Relaxed structures: TiSnS3Se

The amount of As in TiSnS3Se was varied, by putting it in place of one S atom (site 1 of 3) in cells of 24 and 12 atoms. In each cell the atoms and the lattice relaxed.

As substituting for S (site 1 of 3) in TiSnS3Se (P3m1), 8.33% As, relaxed in PBE+D3(BJ) (GPAW):
{"group": "P3m1", "cell": {"a": 7.174, "c": 11.2}, "sites": [["As", "1a", 0, 0, 0.86], ["S", "1c", "2/3", "1/3", 0.1176], ["S", "1c", "2/3", "1/3", 0.6435], ["S", "3d", 0.0021, 0.5011, 0.8774], ["S", "3d", 0.1657, 0.3314, 0.1142], ["S", "3d", 0.166, 0.3319, 0.6452], ["Se", "1a", 0, 0, 0.3611], ["Se", "3d", 0.5002, 0.0004, 0.3602], ["Sn", "1b", "1/3", "2/3", 0.5093], ["Sn", "3d", 0.3334, 0.1667, 0.5093], ["Ti", "1b", "1/3", "2/3", 0.9952], ["Ti", "3d", 0.3376, 0.1688, 0.9979]]}

As substituting for S (site 1 of 3) in TiSnS3Se (P3m1), 16.7% As, relaxed in PBE+D3(BJ) (GPAW):
12
Lattice="1.7978 -3.1138 0 -3.5956 0 0 0 0 -22.4486" pbc="T T T"
S -1.798 -1.038 -21.122
S 0 -2.076 -18.389
Sn 0 0 -16.883
Se -1.798 -1.038 -15.218
S 0 -2.076 -12.413
Ti 0 0 -11.196
As -1.798 -1.038 -9.619
S 0 -2.076 -7.353
Sn 0 0 -5.798
Se -1.798 -1.038 -4.137
S 0 -2.076 -1.34
Ti 0 0 0.001
